Computed properties of CoZnTe2 (R3m)

The starting structure is that of CdMnTe2 (R3m), with Mn replaced by Co and Cd replaced by Zn.

PBEsol: plane-wave DFT (GPAW), gave the structure
MACE-MPA-0: machine-learned potential, relaxed for itself
PBE: plane-wave DFT (VASP), at the PBEsol geometry

Computing times, on virtual CPUs of a shared server
Method | k-points | One run
PBEsol (GPAW) | 10×10×10 | 3.7 min on 8 CPUs
PBE (VASP) | 10×10×10 | not given
MACE-MPA-0 | n/a | under 1 s on 1 CPU
One run is the wall time to compute the 4-atom cell from scratch, at fixed geometry with those k-points, plus any analysis of its bands, orbitals and charges, which differs between methods.

The density of states is a broadened average over interpolated bands, and can be 20% or more from the value at the Fermi level itself. The Fermi velocity is from interpolated bands, which at times puts it 10 to 20% too low. Bulk CoZnTe2 was computed with parallel spins. At its relaxed geometry under PBEsol, the lower of two antiparallel starts ends within 15 meV per magnetic atom, so the true order is left open.

The crystal is trigonal (R3m). Its primitive cell in extended XYZ format, in Å:
4
Lattice="-4.1326 0 0 2.0663 -3.579 0 2.0663 1.193 6.7533" pbc="T T T"
Co 2.066 -1.193 3.429
Zn 0 -2.386 6.718
Te 0 -2.386 4.092
Te -2.066 -1.193 0.956

Formation energy (eV/atom): PBEsol gives −0.022, MACE-MPA-0 gives −0.126
Spin moment per atom (μB): PBEsol gives 0.39, PBE gives 0.41
Volume per atom (Å³): PBEsol gives 24.97, MACE-MPA-0 gives 26.61
Bulk modulus (GPa): MACE-MPA-0 gives 41
Density of states at E_F (states/eV per atom): PBEsol gives 0.67, PBE gives 0.61
Mean Fermi velocity (10⁵ m/s): PBEsol gives 3.5, PBE gives 3.6

It has no band gap in PBEsol, and the states at the Fermi level are mainly Co d.

At 0 K, MACE-MPA-0 finds no imaginary vibration in a supercell of 16 atoms.